Relaxed structures: K4ZnAs2

Films of K4ZnAs2 with (11-20) faces were cut to different thicknesses. Each has the bulk's composition, and bare surfaces. The in-plane lattice was held at the bulk's, and all atoms relaxed.

K4ZnAs2 (R-3m), relaxed in PBEsol (Quantum ESPRESSO):
{"group": "R-3m", "cell": {"a": 5.662, "c": 26.617}, "sites": [["As", "6c", 0, 0, 0.086], ["K", "6c", 0, 0, 0.2087], ["K", "6c", 0, 0, 0.384], ["Zn", "3a", 0, 0, 0]]}

The (11-20) surface of K4ZnAs2 (R-3m), 5.7 Å film, relaxed in PBEsol (Quantum ESPRESSO):
14
Lattice="9.4526 0.0026 0 -3.3897 9.1959 0 0 0 15.8396" pbc="T T F"
K 7.42 1.732 6.187
K -1.357 7.467 6.187
K 2.709 2.735 6.5
K 3.354 6.463 6.5
As 5.512 4.225 7.196
As 0.551 4.974 7.196
Zn -1.695 4.598 7.377
Zn 0 0 8.463
As 2.246 0.376 8.644
As 3.817 8.823 8.644
K 5.049 1.866 9.34
K 1.014 7.333 9.34
K 0.338 2.869 9.652
K 5.725 6.33 9.652

The (11-20) surface of K4ZnAs2 (R-3m), 8.5 Å film, relaxed in PBEsol (Quantum ESPRESSO):
21
Lattice="9.4526 0.0026 0 -3.3897 9.1959 0 0 0 18.6791" pbc="T T F"
K 7.428 1.311 6.525
K 2.578 2.821 6.521
Zn -1.695 4.598 6.46
K 3.485 6.378 6.521
K -1.365 7.887 6.525
As 5.575 3.902 6.614
As 0.488 5.296 6.614
Zn 0 0 9.34
As 2.185 0.674 9.34
K 5.121 2.032 9.34
K -0.004 3.463 9.34
K 6.067 5.735 9.34
K 0.942 7.166 9.34
As 3.878 8.525 9.34
As 5.575 3.902 12.065
As 0.488 5.296 12.065
K 7.428 1.311 12.154
K 2.578 2.821 12.158
Zn -1.695 4.598 12.219
K 3.485 6.378 12.158
K -1.365 7.887 12.154

The (11-20) surface of K4ZnAs2 (R-3m), 11.4 Å film, relaxed in PBEsol (Quantum ESPRESSO):
28
Lattice="9.4526 0.0026 0 -3.3897 9.1959 0 0 0 21.5187" pbc="T T F"
K 7.417 1.332 6.446
K -1.354 7.866 6.446
K 2.582 2.822 6.531
K 3.48 6.376 6.531
Zn -1.695 4.598 6.631
As 5.573 3.908 6.756
As 0.49 5.291 6.756
Zn 0 0 9.099
As 2.176 0.704 9.135
As 3.887 8.494 9.135
K 5.171 1.972 9.421
K 0.069 3.47 9.447
K 5.994 5.729 9.447
K 0.892 7.226 9.421
K 7.689 1.131 12.072
K 2.587 2.628 12.097
K 3.476 6.57 12.097
K -1.626 8.068 12.072
As 5.582 3.896 12.384
Zn -1.695 4.598 12.42
As 0.481 5.302 12.384
As 2.184 0.693 14.762
As 3.878 8.506 14.762
Zn 0 0 14.887
K 5.175 1.778 14.987
K 0.888 7.42 14.987
K 0.341 3.268 15.073
K 5.722 5.93 15.073

The (11-20) surface of K4ZnAs2 (R-3m), 14.2 Å film, relaxed in PBEsol (Quantum ESPRESSO):
35
Lattice="9.4526 0.0026 0 -3.3897 9.1959 0 0 0 24.3583" pbc="T T F"
K 7.424 1.312 6.473
K 2.584 2.825 6.513
Zn -1.695 4.598 6.528
K 3.479 6.374 6.513
K -1.361 7.886 6.473
As 5.576 3.896 6.669
As 0.486 5.303 6.669
Zn 0 0 9.197
As 2.172 0.718 9.216
As 3.891 8.481 9.216
K 5.167 1.986 9.374
K 0.058 3.469 9.364
K 6.005 5.729 9.364
K 0.895 7.212 9.374
K 7.59 1.059 12.179
K 2.541 2.681 12.179
As 5.601 3.836 12.179
Zn -1.695 4.598 12.179
As 0.462 5.362 12.179
K 3.522 6.517 12.179
K -1.527 8.139 12.179
K 5.167 1.986 14.984
K 0.058 3.469 14.994
K 6.005 5.729 14.994
K 0.895 7.212 14.984
As 2.172 0.718 15.142
As 3.891 8.481 15.142
Zn 0 0 15.161
As 5.576 3.896 17.69
As 0.486 5.303 17.69
K 2.584 2.825 17.845
Zn -1.695 4.598 17.83
K 3.479 6.374 17.845
K 7.424 1.312 17.885
K -1.361 7.886 17.885
